Crystal record: GdErSe3 (Pnma)

The starting structure is that of Er2S3 (Pnma), with the Er on one of its sites replaced by Gd, and S replaced by Se.

Method
VASP relaxed the atoms and the lattice in PBE+U, with PBE PAW potentials (Se, Gd, Er_3), a 520 eV cutoff, Gaussian smearing of 0.05 eV, U = 6 eV on Gd f and 2×6×2 k-points along the computed cell's own vectors. The spins are collinear and spin–orbit coupling is left out, so no moment has an orbital part. An atom's moment is the part within a sphere round it, so the atoms' moments needn't add up to the cell's. In a test, a search of spin orders like the one below ended with antiparallel spins for three in four known antiferromagnets, and with parallel ones for seven in eight ferromagnets.

Computing times, on virtual CPUs of a shared Intel Xeon server
Method | k-points | Work | Runs | Total CPU time
PBE+U (VASP) | 2×6×2 | 1 cell of 20 atoms, relaxed | 6 | 21 h
A total includes any relaxation, mostly from another method's geometry, and further runs for band edges, spin states, other properties or references, whose cells and meshes can differ.

The 4f electrons of Er are frozen in the core, as in Er³⁺, so no computed moment includes theirs. By Hund's rules the free ion has 9 μB, from spin and orbit together, and a crystal's field can lower that. The PBE+U formation energy is against the pure elements, each relaxed by the same method. It includes the fitted corrections of Wang et al. (2021) that the Materials Project uses: −0.472 eV for each Se. In a test on known compounds, such values lay typically 0.05 eV per atom from measured enthalpies, and over 0.18 in one case of ten. It doesn't show whether the crystal is stable against other compounds.

Results
Property | Method and value
Net spin moment of the 20-atom cell, without the 4f electrons of Er | PBE+U gives 0.00 μB
Formation energy | PBE+U gives −2.116 eV/atom
Volume | PBE+U gives 25.00 Å³ per atom

In PBE+U the state given has antiparallel spins that cancel, and a gap at the computed k-points. Its spins started with sizes of 7 μB on Gd. The crystal was first relaxed from a start with parallel spins, and two other patterns of signs were then tried at that geometry. The lower lay 1 meV per atom of Gd below the first state, so it was relaxed in its turn and is the one given. The first had parallel spins, with a net moment of 28.00 μB for this cell. So small a difference leaves the true order open. The relaxation kept the symmetry of the atoms and their starting spins. Any distortions of under 0.02 Å were then averaged out.

Structure
The crystal is orthorhombic (Pnma). Its 20-atom cell in JSON:
{"lattice_angstrom": [[11.1653, 0.0, 0.0], [0.0, 4.0142, 0.0], [0.0, 0.0, 11.1562]], "species": ["Se", "Se", "Se", "Se", "Se", "Se", "Se", "Se", "Se", "Se", "Se", "Se", "Gd", "Gd", "Gd", "Gd", "Er", "Er", "Er", "Er"], "fractional": [[0.5469, 0.25, 0.6235], [0.0469, 0.25, 0.8765], [0.4531, 0.75, 0.3765], [0.9531, 0.75, 0.1235], [0.6225, 0.75, 0.0564], [0.1225, 0.75, 0.4436], [0.3775, 0.25, 0.9436], [0.8775, 0.25, 0.5564], [0.7234, 0.25, 0.3087], [0.2234, 0.25, 0.1913], [0.2766, 0.75, 0.6913], [0.7766, 0.75, 0.8087], [0.4863, 0.25, 0.1865], [0.9863, 0.25, 0.3135], [0.5137, 0.75, 0.8135], [0.0137, 0.75, 0.6865], [0.6907, 0.75, 0.4952], [0.1907, 0.75, 0.0048], [0.3093, 0.25, 0.5048], [0.8093, 0.25, 0.9952]]}

Spin moments in μB, without the 4f electrons of Er, in the same order of atoms:
PBE+U: −0.02 0.02 −0.02 0.02 −0.03 0.03 −0.03 0.03 0.00 0.00 0.00 0.00 6.88 −6.88 6.88 −6.88 0.00 0.00 0.00 0.00